Relaxed structures: BeO

The amount of Se in BeO was varied, by putting it in place of one Be atom in cells of 64, 32 and 16 atoms. In each cell the atoms and the lattice relaxed.

Se substituting for Be in BeO (P42/mnm), 3.12% Se, relaxed in HSE06 (VASP):
64
Lattice="4.6958 4.7156 5.3821 -4.6279 4.6474 -5.3821 -4.6958 -4.7156 5.3821" pbc="T T T"
Be -5.407 3.837 -2.74
O -3.734 3.799 -2.732
Be -3.791 5.461 -2.639
Be -6.051 1.549 -1.395
O -3.283 1.488 -1.372
Be -1.643 1.477 -1.364
O -6.002 3.239 -1.36
Be -3.116 3.157 -1.364
O -1.432 3.178 -1.352
Be -1.483 6.171 -1.35
O -1.44 7.824 -1.404
O -1.31 0.623 -0.01
Be -3.856 0.784 -0.01
O -5.547 0.866 -0.01
O -3.727 3.802 -0.01
Be -0.726 3.828 -0.01
Be -5.385 3.881 -0.01
Be -3.808 5.47 -0.01
O -0.831 5.522 -0.01
Be -0.793 8.36 -0.01
Be -1.643 1.477 1.344
O -6.002 3.239 1.339
Be -3.116 3.157 1.343
O -1.432 3.178 1.332
Be -1.483 6.171 1.33
Be -6.051 1.549 1.374
O -3.283 1.488 1.351
O -1.44 7.824 1.383
O -0.84 0.88 2.633
Be -3.791 5.461 2.618
Be -5.486 -0.869 2.677
O -3.792 -0.881 2.651
O -5.517 0.822 2.7
Be -3.86 0.771 2.677
Be -5.407 3.837 2.719
O -3.734 3.799 2.712
Be -0.79 3.847 2.684
O 0.904 3.834 2.711
O -0.821 5.538 2.661
Be 0.836 5.486 2.685
O -3.069 -3.066 3.812
Be -3.042 -1.379 3.974
O -3.124 1.356 3.966
Be -1.487 1.517 4.011
Be -3.156 3.035 4.049
O -1.443 3.204 4.033
Be 1.536 3.154 4.033
O 1.454 1.46 4.057
Se -4.038 -3.487 5.372
O -3.682 -0.811 5.372
Be -3.824 0.865 5.372
O -0.845 0.894 5.372
O -3.953 3.231 5.372
O 0.885 3.816 5.372
Be -0.803 3.864 5.372
Be -1.487 1.517 6.733
O 1.454 1.46 6.687
Be -3.156 3.035 6.695
O -1.443 3.204 6.711
Be 1.536 3.154 6.711
Be -3.042 -1.379 6.769
O -3.124 1.356 6.777
O -3.069 -3.066 6.932
O -0.84 0.88 8.11

Se substituting for Be in BeO (P42/mnm), 3.12% Se, relaxed in PBEsol (VASP):
64
Lattice="4.7042 4.7253 5.4083 -4.6393 4.66 -5.4083 -4.7042 -4.7253 5.4083" pbc="T T T"
Be -5.422 3.845 -2.753
O -3.742 3.806 -2.743
Be -3.801 5.474 -2.649
O -3.288 1.491 -1.375
Be -1.639 1.49 -1.378
Be -6.069 1.552 -1.403
O -6.017 3.247 -1.366
Be -3.125 3.166 -1.369
O -1.434 3.187 -1.359
Be -1.489 6.183 -1.356
O -1.444 7.845 -1.409
O -1.302 0.625 -0.01
Be -3.867 0.789 -0.01
O -5.565 0.869 -0.01
O -3.736 3.811 -0.01
Be -0.721 3.834 -0.01
Be -5.402 3.889 -0.01
Be -3.819 5.483 -0.01
O -0.835 5.535 -0.01
Be -0.792 8.372 -0.01
O -6.017 3.247 1.345
Be -3.125 3.166 1.348
O -1.434 3.187 1.339
Be -1.489 6.183 1.335
O -3.288 1.491 1.354
Be -1.639 1.49 1.357
Be -6.069 1.552 1.382
O -1.444 7.845 1.389
O -0.844 0.881 2.648
Be -3.801 5.474 2.629
Be -5.496 -0.868 2.689
O -3.801 -0.881 2.661
O -5.53 0.826 2.715
Be -3.867 0.775 2.688
Be -5.422 3.845 2.732
O -3.742 3.806 2.722
O 0.904 3.844 2.727
Be -0.792 3.857 2.698
Be 0.837 5.501 2.699
O -0.825 5.551 2.673
O -3.076 -3.071 3.803
Be -3.053 -1.383 3.993
O -3.13 1.361 3.983
Be -1.489 1.519 4.031
O 1.456 1.463 4.081
Be -3.158 3.047 4.064
O -1.447 3.212 4.052
Be 1.535 3.16 4.053
Se -4.057 -3.493 5.398
O -3.688 -0.809 5.398
Be -3.834 0.88 5.398
O -0.85 0.896 5.398
O -3.958 3.239 5.398
O 0.887 3.827 5.398
Be -0.809 3.876 5.398
O 1.456 1.463 6.715
Be -3.158 3.047 6.732
O -1.447 3.212 6.744
Be 1.535 3.16 6.743
Be -3.053 -1.383 6.803
O -3.13 1.361 6.813
Be -1.489 1.519 6.765
O -3.076 -3.071 6.993
O -0.844 0.881 8.148

Se substituting for Be in BeO (P42/mnm), 3.12% Se, relaxed in r2SCAN (VASP):
64
Lattice="4.7054 4.7304 5.3977 -4.6388 4.6634 -5.3977 -4.7054 -4.7304 5.3977" pbc="T T T"
Be -5.423 3.846 -2.747
O -3.743 3.809 -2.739
Be -3.8 5.479 -2.642
O -3.288 1.491 -1.374
Be -1.643 1.482 -1.372
Be -6.066 1.55 -1.4
Be -3.125 3.169 -1.366
O -1.434 3.191 -1.356
O -6.017 3.251 -1.363
Be -1.485 6.19 -1.354
O -1.443 7.851 -1.407
O -1.306 0.626 -0.01
Be -3.865 0.79 -0.01
O -5.562 0.873 -0.01
O -3.736 3.813 -0.01
Be -0.732 3.844 -0.01
Be -5.401 3.891 -0.01
O -0.835 5.543 -0.01
Be -0.791 8.382 -0.01
Be -3.125 3.169 1.346
O -1.434 3.191 1.336
O -6.017 3.251 1.342
Be -1.485 6.19 1.334
O -3.288 1.491 1.353
Be -1.643 1.482 1.351
Be -6.066 1.55 1.379
O -1.443 7.851 1.386
O -0.845 0.883 2.642
Be -3.8 5.479 2.621
Be -5.499 -0.872 2.684
O -3.798 -0.882 2.658
O -5.528 0.828 2.708
Be -3.866 0.776 2.685
Be -5.423 3.846 2.726
O -3.743 3.809 2.718
O 0.908 3.848 2.719
Be -0.794 3.858 2.693
Be 0.84 5.507 2.692
O -0.823 5.558 2.669
O -3.074 -3.076 3.804
Be -3.052 -1.38 3.985
O -3.132 1.361 3.978
Be -1.491 1.519 4.024
O -1.446 3.216 4.045
Be 1.537 3.167 4.044
O 1.455 1.463 4.071
Be -3.166 3.048 4.061
Se -4.041 -3.497 5.387
O -3.688 -0.811 5.387
Be 0.823 0.827 5.387
Be -3.83 0.867 5.387
O -0.85 0.896 5.387
O -3.961 3.24 5.387
O 0.889 3.83 5.387
Be -0.809 3.875 5.387
O 1.455 1.463 6.704
Be -3.166 3.048 6.714
O -1.446 3.216 6.73
Be 1.537 3.167 6.73
Be -3.052 -1.38 6.79
O -3.132 1.361 6.797
Be -1.491 1.519 6.751
O -3.074 -3.076 6.97
O -0.845 0.883 8.132

Se substituting for Be in BeO (P42/mnm), 3.12% Se, relaxed in mBEEF (VASP):
64
Lattice="4.6974 4.7253 5.3938 -4.6345 4.6621 -5.3938 -4.6974 -4.7253 5.3938" pbc="T T T"
Be -5.417 3.847 -2.742
O -3.742 3.807 -2.734
Be -3.801 5.474 -2.638
O -3.277 1.489 -1.371
Be -1.636 1.491 -1.376
Be -6.067 1.552 -1.4
O -6.016 3.247 -1.362
Be -3.121 3.165 -1.365
O -1.434 3.191 -1.357
Be -1.488 6.189 -1.353
O -1.443 7.848 -1.403
O -1.279 0.638 -0.01
Be -3.866 0.79 -0.01
O -5.556 0.872 -0.01
O -3.735 3.811 -0.01
Be -0.73 3.845 -0.01
Be -5.397 3.89 -0.01
Be -3.816 5.484 -0.01
O -0.835 5.539 -0.01
Be -0.783 8.375 -0.01
O -6.016 3.247 1.341
Be -3.121 3.165 1.344
O -1.434 3.191 1.336
Be -1.488 6.189 1.332
O -3.277 1.489 1.35
Be -1.636 1.491 1.355
Be -6.067 1.552 1.379
O -1.443 7.848 1.382
O -0.846 0.88 2.645
Be -3.801 5.474 2.618
Be -5.488 -0.865 2.681
O -3.793 -0.878 2.655
O -5.52 0.829 2.706
Be -3.861 0.775 2.682
Be -5.417 3.847 2.722
O -3.742 3.807 2.713
O 0.904 3.847 2.718
Be -0.791 3.86 2.692
Be 0.836 5.501 2.691
O -0.823 5.554 2.667
O -3.075 -3.074 3.795
Be -3.051 -1.388 3.981
O -3.131 1.365 3.976
Be -1.493 1.52 4.022
O -1.444 3.212 4.041
Be 1.536 3.162 4.042
O 1.454 1.463 4.07
Be -3.16 3.045 4.056
Se -4.043 -3.487 5.383
O -3.686 -0.808 5.383
Be -3.826 0.862 5.383
O -0.85 0.893 5.383
O -3.948 3.25 5.383
O 0.886 3.829 5.383
Be -0.807 3.874 5.383
Be -1.493 1.52 6.745
O 1.454 1.463 6.697
Be -3.16 3.045 6.71
O -1.444 3.212 6.726
Be 1.536 3.162 6.725
Be -3.051 -1.388 6.786
O -3.131 1.365 6.791
O -3.075 -3.074 6.972
O -0.846 0.88 8.122

Se substituting for Be in BeO (P42/mnm), 6.25% Se, relaxed in HSE06 (VASP):
32
Lattice="-4.7012 4.6536 0 -4.8427 -4.7937 0 4.7719 0.07 5.4197" pbc="T T T"
Be -5.676 -0.881 0.011
O -3.9 -0.948 0.011
Be -0.977 -0.81 0.011
Se -8.274 0.554 0.011
O -1.374 0.718 0.011
Be -3.906 0.771 0.011
O -5.573 0.892 0.011
O -4.056 3.401 0.011
Be -1.617 1.471 1.339
O -6.334 -1.574 1.356
Be -3.206 -1.472 1.408
O -1.531 -1.451 1.415
O -3.32 1.407 1.407
Be -6.173 1.553 1.425
Be -3.237 3.028 1.382
O -3.173 -3.137 1.584
Be -5.64 -0.877 2.698
Be -0.868 -0.807 2.743
O 0.859 -0.831 2.686
Be -3.969 0.771 2.691
Be 0.803 0.841 2.75
O -0.85 0.898 2.688
O -3.913 -0.901 2.755
O -5.622 0.828 2.753
O -3.102 1.586 3.857
Be 1.566 -1.402 4.033
O 1.452 1.477 4.034
Be -1.401 1.623 4.016
O -1.46 3.272 4.026
Be -1.688 -3.253 4.102
Be -3.308 -1.695 4.059
O -1.562 -1.504 4.086

Se substituting for Be in BeO (P42/mnm), 6.25% Se, relaxed in PBEsol (VASP):
32
Lattice="-4.7112 4.6615 0 -4.8482 -4.7969 0 4.7797 0.0677 5.4505" pbc="T T T"
O -3.909 -0.955 0.011
Be -5.689 -0.873 0.011
Be -0.988 -0.81 0.011
Se -8.292 0.552 0.011
O -1.377 0.721 0.011
Be -3.905 0.771 0.011
O -5.58 0.895 0.011
O -4.063 3.42 0.011
Be -1.616 1.475 1.349
O -6.344 -1.573 1.366
Be -3.215 -1.477 1.416
O -1.532 -1.453 1.42
O -3.327 1.414 1.408
Be -6.188 1.551 1.433
Be -3.233 3.042 1.397
O -3.175 -3.14 1.622
Be -5.648 -0.876 2.716
O 0.86 -0.834 2.703
Be -3.976 0.775 2.703
O -0.854 0.898 2.702
O -3.92 -0.901 2.769
Be -0.868 -0.808 2.756
O -5.634 0.83 2.77
Be 0.804 0.843 2.769
O -3.107 1.589 3.85
Be -1.408 1.619 4.039
Be -1.684 -3.254 4.123
Be -3.302 -1.687 4.075
O -1.564 -1.505 4.106
Be 1.565 -1.409 4.056
O 1.452 1.481 4.064
O -1.464 3.276 4.052

Se substituting for Be in BeO (P42/mnm), 6.25% Se, relaxed in r2SCAN (VASP):
32
Lattice="-4.7184 4.6627 0 -4.8595 -4.8021 0 4.789 0.0697 5.4385" pbc="T T T"
O -3.909 -0.954 0.011
Be -5.693 -0.89 0.011
Be -0.987 -0.809 0.011
Se -8.306 0.562 0.011
O -1.383 0.719 0.011
Be -3.922 0.775 0.011
O -5.591 0.895 0.011
O -4.07 3.415 0.011
Be -1.618 1.471 1.342
O -6.353 -1.576 1.36
Be -3.22 -1.475 1.414
O -1.534 -1.455 1.419
O -3.336 1.412 1.407
Be -6.193 1.554 1.431
Be -3.252 3.037 1.39
O -3.184 -3.142 1.608
Be -5.663 -0.881 2.708
O 0.864 -0.833 2.697
Be -3.982 0.775 2.695
O -0.854 0.9 2.697
O -3.925 -0.903 2.763
Be -0.874 -0.812 2.752
O -5.643 0.831 2.763
Be 0.807 0.845 2.765
O -3.114 1.59 3.852
Be 1.569 -1.405 4.046
Be -1.404 1.623 4.029
O -1.464 3.278 4.041
Be -1.688 -3.261 4.118
Be -3.323 -1.696 4.07
O -1.564 -1.507 4.1
O 1.453 1.482 4.053

Se substituting for Be in BeO (P42/mnm), 6.25% Se, relaxed in mBEEF (VASP):
32
Lattice="-4.7188 4.6568 0 -4.8523 -4.7883 0 4.7855 0.0657 5.4365" pbc="T T T"
O -3.906 -0.95 0.011
Be -5.688 -0.878 0.011
Be -0.989 -0.802 0.011
Se -8.299 0.564 0.011
O -1.38 0.723 0.011
Be -3.922 0.773 0.011
O -5.587 0.892 0.011
O -4.061 3.434 0.011
Be -1.623 1.472 1.342
O -6.348 -1.567 1.361
Be -3.215 -1.478 1.413
O -1.532 -1.454 1.416
O -3.335 1.417 1.402
Be -6.198 1.55 1.431
Be -3.242 3.038 1.393
O -3.179 -3.138 1.614
Be -5.654 -0.873 2.71
Be -0.868 -0.807 2.748
O 0.863 -0.833 2.7
Be -3.983 0.775 2.692
O -0.854 0.896 2.696
O -3.923 -0.898 2.758
O -5.64 0.83 2.762
Be 0.803 0.841 2.766
O -3.112 1.584 3.844
Be 1.57 -1.412 4.045
Be -1.413 1.616 4.027
O -1.466 3.268 4.042
Be -1.69 -3.25 4.116
Be -3.309 -1.685 4.065
O -1.563 -1.501 4.097
O 1.45 1.483 4.056

Se substituting for Be in BeO (P42/mnm), 12.5% Se, relaxed in HSE06 (VASP):
16
Lattice="4.9158 0.1533 2.7115 0.153 4.9207 2.7115 -4.9158 -0.1533 2.7115" pbc="T T T"
Se -3.607 0.575 2.717
O 3.599 0.826 2.717
O -0.785 0.981 2.717
Be 0.874 0.958 2.717
O 0.78 3.653 2.717
Be 3.439 1.732 3.99
O 1.705 1.766 3.975
O 3.445 3.467 4.017
Be -3.218 3.243 4.089
O -1.471 3.313 4.129
Be 1.698 3.397 4.057
O -3.211 1.613 4.17
Be -1.477 1.579 4.156
Be -0.803 4.098 5.429
O 1.077 4.119 5.429
Be 4.049 4.154 5.429

Se substituting for Be in BeO (P42/mnm), 12.5% Se, relaxed in PBEsol (VASP):
16
Lattice="4.9139 0.1502 2.7311 0.1498 4.923 2.7311 -4.9139 -0.1502 2.7311" pbc="T T T"
Se -3.621 0.563 2.737
O 3.596 0.812 2.737
O -0.791 0.978 2.737
Be 0.879 0.96 2.737
O 0.782 3.681 2.737
Be 3.43 1.721 4.019
O 1.697 1.774 3.975
O 3.448 3.463 4.047
Be -3.205 3.253 4.111
Be 1.709 3.403 4.093
O -3.217 1.624 4.229
Be -1.484 1.571 4.185
O -1.466 3.313 4.157
Be -0.798 4.107 5.468
O 1.073 4.116 5.468
Be 4.033 4.15 5.468

Se substituting for Be in BeO (P42/mnm), 12.5% Se, relaxed in r2SCAN (VASP):
16
Lattice="4.9341 0.1539 2.7245 0.154 4.9287 2.7245 -4.9341 -0.1539 2.7245" pbc="T T T"
Se -3.629 0.586 2.73
O 3.606 0.82 2.73
O -0.786 0.979 2.73
Be 0.873 0.962 2.73
O 0.788 3.678 2.73
Be 3.453 1.727 4.006
O 1.707 1.777 3.975
O 3.466 3.469 4.035
Be -3.23 3.252 4.106
O -1.468 3.315 4.149
Be 1.704 3.406 4.078
O -3.227 1.623 4.209
Be -1.481 1.573 4.178
Be -0.798 4.093 5.454
O 1.086 4.119 5.454
Be 4.059 4.161 5.454

Se substituting for Be in BeO (P42/mnm), 12.5% Se, relaxed in mBEEF (VASP):
16
Lattice="4.9415 0.1439 2.728 0.1451 4.9017 2.728 -4.9415 -0.1439 2.728" pbc="T T T"
Se -3.633 0.578 2.734
O 3.623 0.821 2.734
Be 0.871 0.943 2.734
O -0.792 0.967 2.734
O 0.791 3.677 2.734
Be 3.445 1.711 4.013
O 1.706 1.758 3.97
O 3.464 3.448 4.045
Be -3.234 3.235 4.108
Be 1.707 3.379 4.087
O -3.236 1.614 4.225
Be -1.496 1.567 4.183
O -1.478 3.304 4.15
Be -0.818 4.081 5.462
O 1.083 4.089 5.462
Be 4.054 4.142 5.462
